Relaxed structures: SnGe

In SnGe, every Sn atom was replaced by Si or Pd. Each began in the structure of SnGe, and the atoms and the lattice relaxed within its symmetry.

SnGe (P2/c), unstable to distortion according to a learned potential, relaxed in PBE (VASP):
{"group": "P2/c", "cell": {"a": 3.083, "b": 7.958, "c": 4.172, "beta": 110.97}, "sites": [["Ge", "2e", 0, 0.3951, 0.25], ["Sn", "2f", 0.5, 0.1463, 0.75]]}

SiGe (P2/c), unstable to distortion according to a learned potential, relaxed in PBE (VASP):
{"group": "P2/c", "cell": {"a": 2.752, "b": 7.135, "c": 3.784, "beta": 111.45}, "sites": [["Ge", "2e", 0, 0.3624, 0.25], ["Si", "2f", 0.5, 0.1123, 0.75]]}

PdGe (Pmma), unstable to distortion according to a learned potential, relaxed in PBE (VASP):
{"group": "Pmma", "cell": {"a": 2.924, "b": 3.609, "c": 6.906}, "sites": [["Ge", "2e", 0.25, 0, 0.3296], ["Pd", "2f", 0.25, 0.5, 0.8246]]}
